Relaxed structures: AgCu8In3

In AgCu8In3, one In atom in 9 (next to 3 Ag, 12 Cu and 1 In) was replaced by Ge or Sn. All runs used one cell of 36 atoms, in which the atoms and the lattice relaxed.

Ge substituting for In (next to 3 Ag, 12 Cu and 1 In) in AgCu8In3 (P3m1), 1 in 9, relaxed in r2SCAN:
{"group": "P31m", "cell": {"a": 8.657, "c": 7.897}, "sites": [["Ag", "3c", 0, 0.6671, 0.5519], ["Cu", "3c", 0, 0.1643, 0.7451], ["Cu", "3c", 0, 0.3298, 0.9994], ["Cu", "3c", 0, 0.3324, 0.4965], ["Cu", "3c", 0, 0.5023, 0.2471], ["Cu", "6d", 0.1636, 0.8298, 0.2487], ["Cu", "6d", 0.1683, 0.5004, 0.7487], ["Ge", "1a", 0, 0, 0.4645], ["In", "1a", 0, 0, 0.0726], ["In", "2b", "1/3", "2/3", 0.0616], ["In", "2b", "1/3", "2/3", 0.4487], ["In", "3c", 0, 0.6677, 0.9234]]}

Ge substituting for In (next to 3 Ag, 12 Cu and 1 In) in AgCu8In3 (P3m1), 1 in 9, relaxed in PBEsol:
{"group": "P31m", "cell": {"a": 8.607, "c": 7.871}, "sites": [["Ag", "3c", 0, 0.6678, 0.5515], ["Cu", "3c", 0, 0.1643, 0.7453], ["Cu", "3c", 0, 0.3303, 0.9999], ["Cu", "3c", 0, 0.3325, 0.4968], ["Cu", "3c", 0, 0.5025, 0.2476], ["Cu", "6d", 0.1635, 0.8299, 0.2489], ["Cu", "6d", 0.1683, 0.5005, 0.7486], ["Ge", "1a", 0, 0, 0.4636], ["In", "1a", 0, 0, 0.072], ["In", "2b", "1/3", "2/3", 0.0619], ["In", "2b", "1/3", "2/3", 0.4494], ["In", "3c", 0, 0.6676, 0.9222]]}

Sn substituting for In (next to 3 Ag, 12 Cu and 1 In) in AgCu8In3 (P3m1), 1 in 9, relaxed in r2SCAN:
{"group": "P31m", "cell": {"a": 8.683, "c": 7.9}, "sites": [["Ag", "3c", 0, 0.6636, 0.5536], ["Cu", "3c", 0, 0.1656, 0.7482], ["Cu", "3c", 0, 0.3321, 0], ["Cu", "3c", 0, 0.3344, 0.4975], ["Cu", "3c", 0, 0.5028, 0.2475], ["Cu", "6d", 0.1637, 0.8301, 0.2486], ["Cu", "6d", 0.1685, 0.501, 0.7494], ["In", "1a", 0, 0, 0.0593], ["In", "2b", "1/3", "2/3", 0.0623], ["In", "2b", "1/3", "2/3", 0.4487], ["In", "3c", 0, 0.6663, 0.9243], ["Sn", "1a", 0, 0, 0.4502]]}

Sn substituting for In (next to 3 Ag, 12 Cu and 1 In) in AgCu8In3 (P3m1), 1 in 9, relaxed in PBEsol:
{"group": "P31m", "cell": {"a": 8.633, "c": 7.876}, "sites": [["Ag", "3c", 0, 0.664, 0.5531], ["Cu", "3c", 0, 0.1656, 0.7482], ["Cu", "3c", 0, 0.3322, 0.0004], ["Cu", "3c", 0, 0.3345, 0.4976], ["Cu", "3c", 0, 0.5029, 0.2477], ["Cu", "6d", 0.1637, 0.83, 0.2488], ["Cu", "6d", 0.1685, 0.5009, 0.7493], ["In", "1a", 0, 0, 0.0596], ["In", "2b", "1/3", "2/3", 0.0624], ["In", "2b", "1/3", "2/3", 0.4494], ["In", "3c", 0, 0.6662, 0.923], ["Sn", "1a", 0, 0, 0.4509]]}
